Relaxed structures: ZrAu3

One point defect at a time was put into ZrAu3: Au vacancy (site 1 of 2); Au interstitial. The perfect cell has 32 atoms. Its lattice was held, and the atoms relaxed.

A neutral Au vacancy (site 1 of 2) in ZrAu3 (Pmmn), 32-atom cell, relaxed in r2SCAN:
{"group": "Imm2", "cell": {"a": 9.684, "b": 12.26, "c": 9.843}, "sites": [["Au", "2a", 0, 0, 0.6701], ["Au", "2b", 0, 0.5, 0.1708], ["Au", "2b", 0, 0.5, 0.6671], ["Au", "4d", 0, 0.1179, 0.4098], ["Au", "4d", 0, 0.1183, 0.9232], ["Au", "4d", 0, 0.3737, 0.4174], ["Au", "4d", 0, 0.3786, 0.9171], ["Au", "8e", 0.2466, 0.1237, 0.0831], ["Au", "8e", 0.2494, 0.2503, 0.8309], ["Au", "8e", 0.2498, 0.1274, 0.5828], ["Zr", "4c", 0.2466, 0, 0.3292], ["Zr", "4c", 0.2496, 0, 0.8303], ["Zr", "4d", 0, 0.245, 0.169], ["Zr", "4d", 0, 0.2497, 0.6717]]}

A neutral Au vacancy (site 1 of 2) in ZrAu3 (Pmmn), 32-atom cell, relaxed in PBEsol:
{"group": "Imm2", "cell": {"a": 9.598, "b": 12.109, "c": 9.789}, "sites": [["Au", "2a", 0, 0, 0.6695], ["Au", "2b", 0, 0.5, 0.1695], ["Au", "2b", 0, 0.5, 0.6664], ["Au", "4d", 0, 0.1186, 0.4111], ["Au", "4d", 0, 0.1186, 0.9224], ["Au", "4d", 0, 0.3739, 0.4165], ["Au", "4d", 0, 0.3783, 0.9166], ["Au", "8e", 0.2471, 0.1238, 0.0832], ["Au", "8e", 0.2494, 0.2505, 0.8316], ["Au", "8e", 0.2498, 0.3728, 0.0833], ["Zr", "4c", 0.2466, 0, 0.3295], ["Zr", "4c", 0.2499, 0, 0.8306], ["Zr", "4d", 0, 0.2446, 0.1688], ["Zr", "4d", 0, 0.2496, 0.6711]]}

A neutral Au interstitial in ZrAu3 (Pmmn), 32-atom cell, relaxed in r2SCAN:
33
Lattice="-4.8421 -6.1299 -4.9215 4.8421 6.1299 -4.9215 4.8421 -6.1299 4.9215" pbc="T T T"
Au -0.09 -1.422 -8.213
Au 2.943 0.731 -6.749
Au 2.306 -1.81 -6.577
Au -0.106 -2.987 -5.681
Zr 0.092 0.044 -5.699
Au -2.538 -6.25 -4.284
Au 2.356 -6.066 -4.091
Zr 2.444 -3.013 -4.103
Au 2.418 -0.058 -4.091
Zr -2.447 -3.114 -4.014
Au 4.688 -4.7 -3.461
Au 0.156 -4.425 -3.264
Au -0.069 -1.587 -3.273
Au 4.581 1.687 -3.17
Au 4.803 -1.578 -3.129
Au 0.036 -7.284 -2.906
Au 2.199 -1.535 -1.732
Au 2.507 -4.539 -1.59
Au 7.224 -1.235 -1.626
Au 2.294 1.589 -1.601
Au 7.229 1.565 -1.621
Au 2.48 -7.547 -1.503
Au 6.052 -3.615 -1.485
Au -0.293 -3.053 -0.769
Zr 4.779 0.246 -0.756
Au 0.032 -9.098 -0.741
Zr 0.249 -6.063 -0.434
Au 4.26 -2.381 -0.261
Zr 2.029 -3.201 0.847
Au 2.653 -6.036 0.868
Zr 7.122 -2.844 0.952
Au 4.829 -4.379 1.642
Zr 4.782 -6.094 3.986

A neutral Au interstitial in ZrAu3 (Pmmn), 32-atom cell, relaxed in PBEsol:
33
Lattice="-4.7988 -6.0543 -4.8943 4.7988 6.0543 -4.8943 4.7988 -6.0543 4.8943" pbc="T T T"
Au -0.1 -1.429 -8.163
Au 2.907 0.749 -6.7
Au 2.297 -1.777 -6.53
Au -0.09 -2.955 -5.653
Zr 0.09 0.056 -5.68
Au -2.512 -6.184 -4.239
Zr 2.43 -2.975 -4.074
Au 2.389 -0.029 -4.064
Au 2.334 -5.999 -4.049
Zr -2.413 -3.071 -3.994
Au 4.652 -4.657 -3.45
Au -0.053 -1.553 -3.265
Au 0.159 -4.369 -3.242
Au 4.541 1.647 -3.151
Au 4.759 -1.533 -3.118
Au 0.022 -7.199 -2.9
Au 2.193 -1.498 -1.72
Au 2.492 -4.476 -1.577
Au 7.172 -1.201 -1.611
Au 7.165 1.549 -1.601
Au 2.276 1.571 -1.581
Au 2.454 -7.472 -1.507
Au 5.983 -3.532 -1.522
Au -0.287 -3.012 -0.777
Au 0.031 -8.987 -0.737
Zr 4.736 0.229 -0.744
Zr 0.248 -5.984 -0.455
Au 4.207 -2.38 -0.249
Au 2.617 -5.978 0.858
Zr 2.002 -3.162 0.857
Zr 7.047 -2.837 0.922
Au 4.772 -4.342 1.646
Zr 4.749 -6.025 3.977
